Relaxed structures: TiO2

A uniaxial stress strained TiO2 along [001]. Positive strain is tensile. The atoms and the rest of the lattice relaxed, so that the only stress is the imposed one.

TiO2 (Pbcn), relaxed in optB88-vdW (SIESTA):
{"group": "Pbcn", "cell": {"a": 4.569, "b": 5.561, "c": 4.931}, "sites": [["O", "8d", 0.2296, 0.1174, 0.4195], ["Ti", "4c", 0, 0.1761, 0.75]]}

TiO2 (Pbcn), -0.8% uniaxial strain along [001], relaxed in PBEsol (VASP):
{"group": "Pbcn", "cell": {"a": 4.557, "b": 5.509, "c": 4.847}, "sites": [["O", "8d", 0.2285, 0.1172, 0.4186], ["Ti", "4c", 0, 0.1762, 0.75]]}

TiO2 (Pbcn), -0.8% uniaxial strain along [001], relaxed in LAK (VASP):
{"group": "Pbcn", "cell": {"a": 4.592, "b": 5.565, "c": 4.91}, "sites": [["O", "8d", 0.2283, 0.1167, 0.4187], ["Ti", "4c", 0, 0.1749, 0.75]]}

TiO2 (Pbcn), -0.8% uniaxial strain along [001], relaxed in optB88-vdW (SIESTA):
{"group": "Pbcn", "cell": {"a": 4.584, "b": 5.572, "c": 4.892}, "sites": [["O", "8d", 0.2298, 0.1166, 0.4194], ["Ti", "4c", 0, 0.1775, 0.75]]}

TiO2 (Pbcn), +0.8% uniaxial strain along [001], relaxed in PBEsol (VASP):
{"group": "Pbcn", "cell": {"a": 4.526, "b": 5.488, "c": 4.925}, "sites": [["O", "8d", 0.228, 0.119, 0.4188], ["Ti", "4c", 0, 0.1729, 0.75]]}

TiO2 (Pbcn), +0.8% uniaxial strain along [001], relaxed in LAK (VASP):
{"group": "Pbcn", "cell": {"a": 4.562, "b": 5.548, "c": 4.99}, "sites": [["O", "8d", 0.2279, 0.1184, 0.4187], ["Ti", "4c", 0, 0.1709, 0.75]]}

TiO2 (Pbcn), +0.8% uniaxial strain along [001], relaxed in optB88-vdW (SIESTA):
{"group": "Pbcn", "cell": {"a": 4.554, "b": 5.552, "c": 4.971}, "sites": [["O", "8d", 0.2294, 0.1182, 0.4196], ["Ti", "4c", 0, 0.1746, 0.75]]}

TiO2 (Pbcn), +1.6% uniaxial strain along [001], relaxed in PBEsol (VASP):
{"group": "Pbcn", "cell": {"a": 4.511, "b": 5.478, "c": 4.964}, "sites": [["O", "8d", 0.2278, 0.1199, 0.4189], ["Ti", "4c", 0, 0.1713, 0.75]]}

TiO2 (Pbcn), +1.6% uniaxial strain along [001], relaxed in LAK (VASP):
{"group": "Pbcn", "cell": {"a": 4.547, "b": 5.538, "c": 5.029}, "sites": [["O", "8d", 0.2277, 0.1192, 0.4187], ["Ti", "4c", 0, 0.1691, 0.75]]}

TiO2 (Pbcn), +1.6% uniaxial strain along [001], relaxed in optB88-vdW (SIESTA):
{"group": "Pbcn", "cell": {"a": 4.538, "b": 5.542, "c": 5.01}, "sites": [["O", "8d", 0.2293, 0.119, 0.4197], ["Ti", "4c", 0, 0.1731, 0.75]]}

TiO2 (Pbcn), +1.6% uniaxial strain along [001], other dimensions held, relaxed in PBEsol (VASP):
{"group": "Pbcn", "cell": {"a": 4.541, "b": 5.498, "c": 4.964}, "sites": [["O", "8d", 0.2272, 0.1206, 0.4186], ["Ti", "4c", 0, 0.1723, 0.75]]}

TiO2 (Pbcn), +1.6% uniaxial strain along [001], other dimensions held, relaxed in LAK (VASP):
{"group": "Pbcn", "cell": {"a": 4.576, "b": 5.557, "c": 5.029}, "sites": [["O", "8d", 0.2271, 0.1197, 0.4185], ["Ti", "4c", 0, 0.17, 0.75]]}

TiO2 (Pbcn), +1.6% uniaxial strain along [001], other dimensions held, relaxed in optB88-vdW (SIESTA):
{"group": "Pbcn", "cell": {"a": 4.569, "b": 5.562, "c": 5.01}, "sites": [["O", "8d", 0.2287, 0.1195, 0.4195], ["Ti", "4c", 0, 0.1743, 0.75]]}
